Computed properties of AuScSSe (P3m1)

AuScSSe was derived from AuAlSSe (P3m1; itself made from ZnSe by substitution) by replacing Al by Sc.

GPAW relaxed the cell in PBE+D3(BJ), with GPAW's PBE PAW data sets, plane waves to 550 eV, Gaussian smearing of 0.1 eV, D3(BJ) dispersion. A copy was also relaxed with LDA (VASP).

Computing times, on virtual CPUs of a shared server
Method | k-points | One run
PBE+D3(BJ) (GPAW) | 10×10×5 | 65 s on 2 CPUs
LDA (VASP) | 10×10×5 | not given
r2SCAN (GPAW) | 10×10×5 | 3.1 min on 2 CPUs
One run is the wall time to compute the 4-atom cell from scratch, at fixed geometry with those k-points, plus any analysis of its bands, orbitals and charges, which differs between methods.

The formation energy's elemental references include the S8 molecule.

The crystal is trigonal (P3m1). Its primitive cell in POSCAR format:
AuScSSe
1.0
4.2176 0 0
-2.1088 3.6525 0
0 0 6.1162
Sc S Se Au
1 1 1 1
Direct
0.3333 0.6667 0.058
0.3333 0.6667 0.4508
0.6667 0.3333 0.8938
0.6667 0.3333 0.3474

Property | PBE+D3(BJ) | LDA
Formation energy (eV/atom) | −0.926 | −0.955
Volume per atom (Å³) | 23.55 | 22.59

It has no band gap in PBE+D3(BJ).